Relaxed structures: WNb2

One point defect at a time was put into strained WNb2: W-on-Nb antisite; W vacancy; H interstitial. The perfect cell has 27 atoms. Its lattice was held, and the atoms relaxed.

A neutral W-on-Nb antisite in WNb2 (P-3m1), under +1% of biaxial strain in the (0001) plane ({111} on the underlying cubic axes), 27-atom cell, relaxed in PBE:
{"group": "R3m", "cell": {"a": 13.941, "c": 8.37}, "sites": [["Nb", "3a", 0, 0, 0.4972], ["Nb", "3a", 0, 0, 0.8352], ["Nb", "9b", 0.2211, 0.1106, 0.277], ["Nb", "9b", 0.2218, 0.1109, 0.9449], ["Nb", "9b", 0.2221, 0.4441, 0.2779], ["Nb", "18c", 0, 0.3335, 0.1669], ["W", "3a", 0, 0, 0.1656], ["W", "9b", 0.1099, 0.2199, 0.0565], ["W", "9b", 0.1106, 0.2212, 0.3884], ["W", "9b", 0.1111, 0.2221, 0.7221]]}

A neutral W vacancy in WNb2 (P-3m1), under +1% of biaxial strain in the (0001) plane ({111} on the underlying cubic axes), 27-atom cell, relaxed in PBE:
{"group": "R-3m", "cell": {"a": 13.941, "c": 8.37}, "sites": [["Nb", "18h", 0.1084, 0.2168, 0.8909], ["Nb", "18h", 0.11, 0.555, 0.8924], ["Nb", "18h", 0.1104, 0.5552, 0.225], ["W", "6c", 0, 0, 0.3362], ["W", "18f", 0, 0.3309, 0]]}

A neutral H interstitial in WNb2 (P-3m1), under +1% of biaxial strain in the (0001) plane ({111} on the underlying cubic axes), 27-atom cell, relaxed in PBE:
28
Lattice="0 0 -8.3701 0 -8.0489 2.79 -6.9706 4.0245 2.79" pbc="T T T"
W -0.006 0.001 -6.978
Nb -0.005 -2.685 -6.041
Nb -2.327 1.339 -6.045
Nb -0.003 -5.366 -5.116
Nb -2.327 -1.339 -5.115
Nb -4.656 2.678 -5.128
W -2.322 -4.024 -4.185
W -4.651 -0.001 -4.186
W -0.006 -0.001 -4.182
Nb -4.652 -2.681 -3.258
Nb -0.003 -2.683 -3.254
Nb -2.317 1.328 -3.255
Nb -0.005 -5.364 -2.329
Nb -2.324 -1.34 -2.329
Nb -4.686 2.636 -2.316
W -2.285 -4.027 -1.455
W -4.652 0 -1.395
W -0.004 0 -1.395
Nb 0 -2.682 -0.467
Nb -4.686 -2.636 -0.474
Nb -2.324 1.34 -0.461
H -3.437 -4.024 0
Nb 0 -5.367 0.467
Nb -2.317 -1.328 0.465
Nb -4.652 2.681 0.468
W -4.651 0.001 1.396
W -2.285 -4.022 1.455
Nb -4.656 -2.678 2.338
